Trigonal Co2Al from first principles

This crystal was built from Ni2Al (P-3m1) by replacing Ni by Co.

Method
r2SCAN: meta-GGA DFT (our DFT code), gave the structure
PBEsol: plane-wave DFT (our DFT code), relaxed for itself
SevenNet-l3i5: machine-learned potential, relaxed for itself
LDA: plane-wave DFT (VASP), at the r2SCAN geometry

Computing times, on virtual CPUs of a shared Intel Xeon (Granite Rapids) server
Method | k-points | One run
r2SCAN (our DFT code) | 10×10×7 | 2 min on 2 CPUs
r2SCAN (VASP) | 10×10×7 | not given
PBEsol (our DFT code) | 10×10×7 | 2.5 min on 1 CPU
LDA (VASP) | 10×10×7 | not given
r2SCAN+rVV10 (our DFT code) | 10×10×7 | 3.2 min on 1 CPU
SevenNet-l3i5 | n/a | 1.3 s on 1 CPU
One run is the wall time to compute the 6-atom cell from scratch, at fixed geometry with those k-points, plus any analysis of its bands, orbitals and charges, which differs between methods.

r2SCAN tends to overstate a metal's moments. The density of states is a broadened average over interpolated bands, and can be 20% or more from the value at the Fermi level itself. The spins were started parallel, and another order may lie lower.

Properties
Property | r2SCAN | PBEsol | SevenNet-l3i5 | LDA
Formation energy (eV/atom) | −0.345 | −0.330 | −0.365 | n/a
Spin moment per atom (μB) | 0.96 | 0.67 | n/a | 0.63
Volume per atom (Å³) | 11.45 | 11.06 | 11.51 | n/a
Bulk modulus (GPa) | n/a | n/a | 224 | n/a
Density of states at E_F (states/eV per atom) | 0.51 | 1.07 | n/a | 1.28

It has no band gap in r2SCAN, and the states at the Fermi level are mainly Co d. The force field EAM disagrees on the bulk modulus, giving 163 GPa.

Stability
At 0 K, SevenNet-l3i5 finds no imaginary vibration in a supercell of 48 atoms.

Structure
data_Co2Al
_symmetry_space_group_name_H-M 'P-3m1'
_symmetry_Int_Tables_number 164
_cell_length_a 4.016
_cell_length_b 4.016
_cell_length_c 4.918
_cell_angle_alpha 90
_cell_angle_beta 90
_cell_angle_gamma 120
loop_
_atom_site_label
_atom_site_fract_x
_atom_site_fract_y
_atom_site_fract_z
Al1 0.3333 0.6667 0.1654
Co1 0.6667 0.3333 0.3412
Co2 0 0 0.5
Co3 0 0 0